Relaxed structures: RuAl

In RuAl, one Al atom in 16 was replaced by Li, Cu or Bi. All runs used one cell of 32 atoms, in which the atoms and the lattice relaxed.

RuAl (Pm-3m), relaxed in r2SCAN+SOC:
{"group": "Pm-3m", "cell": {"a": 2.982}, "sites": [["Al", "1b", 0.5, 0.5, 0.5], ["Ru", "1a", 0, 0, 0]]}

Li substituting for Al in RuAl (Pm-3m), 1 in 16, relaxed in r2SCAN:
{"group": "Fm-3m", "cell": {"a": 11.916}, "sites": [["Al", "4a", 0, 0, 0], ["Al", "8c", 0.25, 0.25, 0.25], ["Al", "24d", 0, 0.25, 0.25], ["Al", "24e", 0, 0, 0.251], ["Li", "4b", 0, 0, 0.5], ["Ru", "32f", 0.1249, 0.1249, 0.1249], ["Ru", "32f", 0.125, 0.125, 0.375]]}

Li substituting for Al in RuAl (Pm-3m), 1 in 16, relaxed in PBEsol:
{"group": "Fm-3m", "cell": {"a": 11.89}, "sites": [["Al", "4a", 0, 0, 0], ["Al", "8c", 0.25, 0.25, 0.25], ["Al", "24d", 0, 0.25, 0.25], ["Al", "24e", 0, 0, 0.2514], ["Li", "4b", 0, 0, 0.5], ["Ru", "32f", 0.1249, 0.1249, 0.1249], ["Ru", "32f", 0.1251, 0.1251, 0.3749]]}

Li substituting for Al in RuAl (Pm-3m), 1 in 16, relaxed in r2SCAN+SOC:
{"group": "Fm-3m", "cell": {"a": 11.916}, "sites": [["Al", "4a", 0, 0, 0], ["Al", "8c", 0.25, 0.25, 0.25], ["Al", "24d", 0, 0.25, 0.25], ["Al", "24e", 0, 0, 0.2509], ["Li", "4b", 0, 0, 0.5], ["Ru", "32f", 0.1249, 0.1249, 0.1249], ["Ru", "32f", 0.125, 0.125, 0.375]]}

Li substituting for Al in RuAl (Pm-3m), 1 in 16, relaxed in HSE06:
{"group": "Fm-3m", "cell": {"a": 11.873}, "sites": [["Al", "4a", 0, 0, 0], ["Al", "8c", 0.25, 0.25, 0.25], ["Al", "24d", 0, 0.25, 0.25], ["Al", "24e", 0, 0, 0.2508], ["Li", "4b", 0, 0, 0.5], ["Ru", "32f", 0.1249, 0.1249, 0.1249], ["Ru", "32f", 0.125, 0.125, 0.375]]}

Li substituting for Al in RuAl (Pm-3m), 1 in 16, relaxed in HSEsol:
{"group": "Fm-3m", "cell": {"a": 11.804}, "sites": [["Al", "4a", 0, 0, 0], ["Al", "8c", 0.25, 0.25, 0.25], ["Al", "24d", 0, 0.25, 0.25], ["Al", "24e", 0, 0, 0.2509], ["Li", "4b", 0, 0, 0.5], ["Ru", "32f", 0.1249, 0.1249, 0.1249], ["Ru", "32f", 0.125, 0.125, 0.375]]}

Cu substituting for Al in RuAl (Pm-3m), 1 in 16, relaxed in r2SCAN:
{"group": "Fm-3m", "cell": {"a": 11.917}, "sites": [["Al", "4a", 0, 0, 0], ["Al", "8c", 0.25, 0.25, 0.25], ["Al", "24d", 0, 0.25, 0.25], ["Al", "24e", 0, 0, 0.2487], ["Cu", "4b", 0, 0, 0.5], ["Ru", "32f", 0.1238, 0.1238, 0.3762], ["Ru", "32f", 0.1256, 0.1256, 0.1256]]}

Cu substituting for Al in RuAl (Pm-3m), 1 in 16, relaxed in PBEsol:
{"group": "Fm-3m", "cell": {"a": 11.891}, "sites": [["Al", "4a", 0, 0, 0], ["Al", "8c", 0.25, 0.25, 0.25], ["Al", "24d", 0, 0.25, 0.25], ["Al", "24e", 0, 0, 0.2491], ["Cu", "4b", 0, 0, 0.5], ["Ru", "32f", 0.1239, 0.1239, 0.3761], ["Ru", "32f", 0.1256, 0.1256, 0.1256]]}

Cu substituting for Al in RuAl (Pm-3m), 1 in 16, relaxed in r2SCAN+SOC:
{"group": "Fm-3m", "cell": {"a": 11.917}, "sites": [["Al", "4a", 0, 0, 0], ["Al", "8c", 0.25, 0.25, 0.25], ["Al", "24d", 0, 0.25, 0.25], ["Al", "24e", 0, 0, 0.2488], ["Cu", "4b", 0, 0, 0.5], ["Ru", "32f", 0.1239, 0.1239, 0.3761], ["Ru", "32f", 0.1256, 0.1256, 0.1256]]}

Cu substituting for Al in RuAl (Pm-3m), 1 in 16, relaxed in HSE06:
{"group": "Fm-3m", "cell": {"a": 11.876}, "sites": [["Al", "4a", 0, 0, 0], ["Al", "8c", 0.25, 0.25, 0.25], ["Al", "24d", 0, 0.25, 0.25], ["Al", "24e", 0, 0, 0.2485], ["Cu", "4b", 0, 0, 0.5], ["Ru", "32f", 0.1237, 0.1237, 0.3763], ["Ru", "32f", 0.1258, 0.1258, 0.1258]]}

Cu substituting for Al in RuAl (Pm-3m), 1 in 16, relaxed in HSEsol:
{"group": "Fm-3m", "cell": {"a": 11.806}, "sites": [["Al", "4a", 0, 0, 0], ["Al", "8c", 0.25, 0.25, 0.25], ["Al", "24d", 0, 0.25, 0.25], ["Al", "24e", 0, 0, 0.2486], ["Cu", "4b", 0, 0, 0.5], ["Ru", "32f", 0.1236, 0.1236, 0.3764], ["Ru", "32f", 0.1258, 0.1258, 0.1258]]}

Bi substituting for Al in RuAl (Pm-3m), 1 in 16, relaxed in r2SCAN:
{"group": "Fm-3m", "cell": {"a": 12.023}, "sites": [["Al", "4a", 0, 0, 0], ["Al", "8c", 0.25, 0.25, 0.25], ["Al", "24d", 0, 0.25, 0.25], ["Al", "24e", 0, 0, 0.2436], ["Bi", "4b", 0, 0, 0.5], ["Ru", "32f", 0.1254, 0.1254, 0.1254], ["Ru", "32f", 0.1272, 0.1272, 0.3728]]}

Bi substituting for Al in RuAl (Pm-3m), 1 in 16, relaxed in PBEsol:
{"group": "Fm-3m", "cell": {"a": 11.996}, "sites": [["Al", "4a", 0, 0, 0], ["Al", "8c", 0.25, 0.25, 0.25], ["Al", "24d", 0, 0.25, 0.25], ["Al", "24e", 0, 0, 0.244], ["Bi", "4b", 0, 0, 0.5], ["Ru", "32f", 0.1254, 0.1254, 0.1254], ["Ru", "32f", 0.1272, 0.1272, 0.3728]]}

Bi substituting for Al in RuAl (Pm-3m), 1 in 16, relaxed in r2SCAN+SOC:
{"group": "Fm-3m", "cell": {"a": 12.023}, "sites": [["Al", "4a", 0, 0, 0], ["Al", "8c", 0.25, 0.25, 0.25], ["Al", "24d", 0, 0.25, 0.25], ["Al", "24e", 0, 0, 0.2434], ["Bi", "4b", 0, 0, 0.5], ["Ru", "32f", 0.1255, 0.1255, 0.1255], ["Ru", "32f", 0.1271, 0.1271, 0.3729]]}

Bi substituting for Al in RuAl (Pm-3m), 1 in 16, relaxed in HSE06:
{"group": "Fm-3m", "cell": {"a": 11.979}, "sites": [["Al", "4a", 0, 0, 0], ["Al", "8c", 0.25, 0.25, 0.25], ["Al", "24d", 0, 0.25, 0.25], ["Al", "24e", 0, 0, 0.2434], ["Bi", "4b", 0, 0, 0.5], ["Ru", "32f", 0.1255, 0.1255, 0.1255], ["Ru", "32f", 0.1269, 0.1269, 0.3731]]}

Bi substituting for Al in RuAl (Pm-3m), 1 in 16, relaxed in HSEsol:
{"group": "Fm-3m", "cell": {"a": 11.909}, "sites": [["Al", "4a", 0, 0, 0], ["Al", "8c", 0.25, 0.25, 0.25], ["Al", "24d", 0, 0.25, 0.25], ["Al", "24e", 0, 0, 0.2436], ["Bi", "4b", 0, 0, 0.5], ["Ru", "32f", 0.1255, 0.1255, 0.1255], ["Ru", "32f", 0.1269, 0.1269, 0.3731]]}
